Relaxed structures: ScInAl2N4

One point defect at a time was put into ScInAl2N4: In-on-Al antisite (site 2 of 2); In vacancy. The perfect cell has 32 atoms. Its lattice was held, and the atoms relaxed.

ScInAl2N4 (Pmm2), relaxed in r2SCAN (our DFT code):
{"group": "Pmm2", "cell": {"a": 3.021, "b": 4.406, "c": 6.122}, "sites": [["Al", "1a", 0, 0, 0.4896], ["Al", "1d", 0.5, 0.5, 0.2572], ["In", "1d", 0.5, 0.5, 0.7467], ["N", "1b", 0, 0.5, 0.0306], ["N", "1b", 0, 0.5, 0.4735], ["N", "1c", 0.5, 0, 0.2655], ["N", "1c", 0.5, 0, 0.7267], ["Sc", "1a", 0, 0, 0.0103]]}

ScInAl2N4 (Pmm2), relaxed in PBEsol (our DFT code):
{"group": "Pmm2", "cell": {"a": 3.022, "b": 4.392, "c": 6.112}, "sites": [["Al", "1a", 0, 0, 0.4896], ["Al", "1d", 0.5, 0.5, 0.2567], ["In", "1d", 0.5, 0.5, 0.7478], ["N", "1b", 0, 0.5, 0.0313], ["N", "1b", 0, 0.5, 0.4739], ["N", "1c", 0.5, 0, 0.2638], ["N", "1c", 0.5, 0, 0.7271], ["Sc", "1a", 0, 0, 0.0098]]}

ScInAl2N4 (Pmm2), relaxed in GAM (VASP):
{"group": "Pmm2", "cell": {"a": 3.043, "b": 4.473, "c": 6.171}, "sites": [["Al", "1a", 0, 0, 0.4896], ["Al", "1d", 0.5, 0.5, 0.2576], ["In", "1d", 0.5, 0.5, 0.7456], ["N", "1b", 0, 0.5, 0.0317], ["N", "1b", 0, 0.5, 0.4708], ["N", "1c", 0.5, 0, 0.2653], ["N", "1c", 0.5, 0, 0.7268], ["Sc", "1a", 0, 0, 0.0126]]}

ScInAl2N4 (Pmm2), relaxed in r2SCAN+D3(BJ)-ATM (our DFT code):
{"group": "Pmm2", "cell": {"a": 3.015, "b": 4.393, "c": 6.108}, "sites": [["Al", "1b", 0, 0.5, 0.4896], ["Al", "1c", 0.5, 0, 0.2572], ["In", "1c", 0.5, 0, 0.7468], ["N", "1a", 0, 0, 0.0307], ["N", "1a", 0, 0, 0.4735], ["N", "1d", 0.5, 0.5, 0.2655], ["N", "1d", 0.5, 0.5, 0.7266], ["Sc", "1b", 0, 0.5, 0.01]]}

A neutral In-on-Al antisite (site 2 of 2) in ScInAl2N4 (Pmm2), 32-atom cell, relaxed in r2SCAN (our DFT code):
{"group": "Fmm2", "cell": {"a": 8.812, "b": 12.086, "c": 12.244}, "sites": [["Al", "4a", 0, 0, 0.7543], ["Al", "8c", 0, 0.2471, 0.7559], ["Al", "16e", 0.2449, 0.1265, 0.8726], ["In", "4a", 0, 0, 0.2537], ["In", "16e", 0.2481, 0.1257, 0.6258], ["N", "8b", 0.25, 0.25, 0.2632], ["N", "8b", 0.25, 0.25, 0.4849], ["N", "8c", 0, 0.1243, 0.6363], ["N", "8c", 0, 0.1252, 0.868], ["N", "8c", 0, 0.1318, 0.3724], ["N", "8c", 0, 0.1332, 0.1302], ["N", "8d", 0.2346, 0, 0.7633], ["N", "8d", 0.2495, 0, 0.9844], ["Sc", "4a", 0, 0, 0.4958], ["Sc", "4a", 0, 0, 0.9927], ["Sc", "8c", 0, 0.2498, 0.4963]]}

A neutral In-on-Al antisite (site 2 of 2) in ScInAl2N4 (Pmm2), 32-atom cell, relaxed in PBEsol (our DFT code):
{"group": "Fmm2", "cell": {"a": 8.784, "b": 12.087, "c": 12.224}, "sites": [["Al", "4a", 0, 0, 0.7544], ["Al", "8c", 0, 0.2471, 0.7558], ["Al", "16e", 0.2453, 0.1265, 0.8728], ["In", "4a", 0, 0, 0.2539], ["In", "16e", 0.2481, 0.1257, 0.6253], ["N", "8b", 0.25, 0.25, 0.263], ["N", "8b", 0.25, 0.25, 0.4846], ["N", "8c", 0, 0.1243, 0.6361], ["N", "8c", 0, 0.1251, 0.8688], ["N", "8c", 0, 0.1318, 0.3732], ["N", "8c", 0, 0.1333, 0.13], ["N", "8d", 0.2345, 0, 0.7632], ["N", "8d", 0.2497, 0, 0.9841], ["Sc", "4a", 0, 0, 0.4961], ["Sc", "4a", 0, 0, 0.9929], ["Sc", "8c", 0, 0.2499, 0.4964]]}

A neutral In-on-Al antisite (site 2 of 2) in ScInAl2N4 (Pmm2), 32-atom cell, relaxed in GAM (VASP):
{"group": "Fmm2", "cell": {"a": 8.947, "b": 12.172, "c": 12.342}, "sites": [["Al", "4a", 0, 0, 0.754], ["Al", "8c", 0, 0.2468, 0.7562], ["Al", "16e", 0.2443, 0.1267, 0.8726], ["In", "4a", 0, 0, 0.2534], ["In", "16e", 0.2479, 0.1258, 0.6263], ["N", "8b", 0.25, 0.25, 0.2644], ["N", "8b", 0.25, 0.25, 0.4843], ["N", "8c", 0, 0.1241, 0.6362], ["N", "8c", 0, 0.1254, 0.8681], ["N", "8c", 0, 0.132, 0.3726], ["N", "8c", 0, 0.1336, 0.1297], ["N", "8d", 0.233, 0, 0.7646], ["N", "8d", 0.2495, 0, 0.9838], ["Sc", "4a", 0, 0, 0.4949], ["Sc", "4a", 0, 0, 0.9911], ["Sc", "8c", 0, 0.2499, 0.4956]]}

A neutral In-on-Al antisite (site 2 of 2) in ScInAl2N4 (Pmm2), 32-atom cell, relaxed in r2SCAN+D3(BJ)-ATM (our DFT code):
{"group": "Fmm2", "cell": {"a": 8.787, "b": 12.059, "c": 12.217}, "sites": [["Al", "4a", 0, 0, 0.7544], ["Al", "8c", 0, 0.2471, 0.7558], ["Al", "16e", 0.245, 0.1265, 0.8726], ["In", "4a", 0, 0, 0.2537], ["In", "16e", 0.2481, 0.1257, 0.6257], ["N", "8b", 0.25, 0.25, 0.2632], ["N", "8b", 0.25, 0.25, 0.4849], ["N", "8c", 0, 0.1243, 0.6363], ["N", "8c", 0, 0.1252, 0.868], ["N", "8c", 0, 0.1319, 0.3724], ["N", "8c", 0, 0.1332, 0.1302], ["N", "8d", 0.2347, 0, 0.7633], ["N", "8d", 0.2496, 0, 0.9844], ["Sc", "4a", 0, 0, 0.496], ["Sc", "4a", 0, 0, 0.9929], ["Sc", "8c", 0, 0.2498, 0.4963]]}

A neutral In vacancy in ScInAl2N4 (Pmm2), 32-atom cell, spin-polarized, relaxed in r2SCAN (our DFT code):
{"group": "Fmm2", "cell": {"a": 8.812, "b": 12.086, "c": 12.244}, "sites": [["Al", "4a", 0, 0, 0.241], ["Al", "4a", 0, 0, 0.7502], ["Al", "8c", 0, 0.2493, 0.7468], ["Al", "16e", 0.2434, 0.1225, 0.1295], ["In", "4a", 0, 0, 0.5017], ["In", "8c", 0, 0.2383, 0.0014], ["N", "8b", 0.25, 0.25, 0.0112], ["N", "8b", 0.25, 0.25, 0.2416], ["N", "8c", 0, 0.1245, 0.3593], ["N", "8c", 0, 0.1247, 0.6371], ["N", "8c", 0, 0.1278, 0.1439], ["N", "8c", 0, 0.1292, 0.8522], ["N", "8d", 0.2467, 0, 0.5121], ["N", "8d", 0.2499, 0, 0.2424], ["Sc", "16e", 0.2449, 0.1231, 0.8731]]}

A neutral In vacancy in ScInAl2N4 (Pmm2), 32-atom cell, spin-polarized, relaxed in PBEsol (our DFT code) (doubtful):
{"group": "Fmm2", "cell": {"a": 8.784, "b": 12.087, "c": 12.224}, "sites": [["Al", "4a", 0, 0, 0.2415], ["Al", "4a", 0, 0, 0.751], ["Al", "8c", 0, 0.2496, 0.747], ["Al", "16e", 0.2434, 0.1224, 0.1291], ["In", "4a", 0, 0, 0.5015], ["In", "8c", 0, 0.238, 0.0009], ["N", "8b", 0.25, 0.25, 0.011], ["N", "8b", 0.25, 0.25, 0.2423], ["N", "8c", 0, 0.1246, 0.359], ["N", "8c", 0, 0.125, 0.6373], ["N", "8c", 0, 0.1277, 0.1428], ["N", "8c", 0, 0.129, 0.853], ["N", "8d", 0.2474, 0, 0.511], ["N", "8d", 0.2499, 0, 0.7429], ["Sc", "16e", 0.2454, 0.123, 0.8735]]}

A neutral In vacancy in ScInAl2N4 (Pmm2), 32-atom cell, spin-polarized, relaxed in GAM (VASP) (doubtful):
{"group": "Fmm2", "cell": {"a": 8.947, "b": 12.172, "c": 12.342}, "sites": [["Al", "4a", 0, 0, 0.2398], ["Al", "4a", 0, 0, 0.7503], ["Al", "8c", 0, 0.2495, 0.7467], ["Al", "16e", 0.2443, 0.122, 0.1293], ["In", "4a", 0, 0, 0.5025], ["In", "8c", 0, 0.2372, 0.0024], ["N", "8b", 0.25, 0.25, 0.0107], ["N", "8b", 0.25, 0.25, 0.2417], ["N", "8c", 0, 0.1251, 0.3583], ["N", "8c", 0, 0.1252, 0.6391], ["N", "8c", 0, 0.1275, 0.1446], ["N", "8c", 0, 0.1287, 0.8518], ["N", "8d", 0.2468, 0, 0.5118], ["N", "8d", 0.2497, 0, 0.2423], ["Sc", "16e", 0.2458, 0.1231, 0.8725]]}

A neutral In vacancy in ScInAl2N4 (Pmm2), 32-atom cell, spin-polarized, relaxed in r2SCAN+D3(BJ)-ATM (our DFT code):
{"group": "Fmm2", "cell": {"a": 8.787, "b": 12.059, "c": 12.217}, "sites": [["Al", "4a", 0, 0, 0.241], ["Al", "4a", 0, 0, 0.7502], ["Al", "8c", 0, 0.2493, 0.7468], ["Al", "16e", 0.2433, 0.1225, 0.1295], ["In", "4a", 0, 0, 0.5016], ["In", "8c", 0, 0.2383, 0.0013], ["N", "8b", 0.25, 0.25, 0.0112], ["N", "8b", 0.25, 0.25, 0.2416], ["N", "8c", 0, 0.1245, 0.3593], ["N", "8c", 0, 0.1247, 0.6371], ["N", "8c", 0, 0.1276, 0.1437], ["N", "8c", 0, 0.1291, 0.8523], ["N", "8d", 0.2471, 0, 0.5121], ["N", "8d", 0.2499, 0, 0.2424], ["Sc", "16e", 0.2448, 0.1231, 0.8732]]}
